Relaxed structures: MnCd3

Shear strain was applied to MnCd3 between [100] and [001]. The strain is the decrease of the right angle between them, in hundredths of a radian. Only the atoms relaxed in the strained cells.

MnCd3 (P4/mmm), +0.75% shear strain between [100] and [001], spin-polarized, relaxed in PBE (VASP):
{"group": "P2/m", "cell": {"a": 4.031, "b": 4.439, "c": 4.439, "beta": 90.43}, "sites": [["Cd", "1e", 0.5, 0.5, 0], ["Cd", "1f", 0, 0.5, 0.5], ["Cd", "1g", 0.5, 0, 0.5], ["Mn", "1a", 0, 0, 0]]}

MnCd3 (P4/mmm), +1.5% shear strain between [100] and [001], spin-polarized, relaxed in PBE (VASP):
{"group": "P2/m", "cell": {"a": 4.032, "b": 4.439, "c": 4.439, "beta": 90.86}, "sites": [["Cd", "1e", 0.5, 0.5, 0], ["Cd", "1f", 0, 0.5, 0.5], ["Cd", "1g", 0.5, 0, 0.5], ["Mn", "1a", 0, 0, 0]]}

MnCd3 (P4/mmm), +2.25% shear strain between [100] and [001], spin-polarized, relaxed in PBE (VASP):
{"group": "P2/m", "cell": {"a": 4.032, "b": 4.439, "c": 4.439, "beta": 91.29}, "sites": [["Cd", "1e", 0.5, 0.5, 0], ["Cd", "1f", 0, 0.5, 0.5], ["Cd", "1g", 0.5, 0, 0.5], ["Mn", "1a", 0, 0, 0]]}
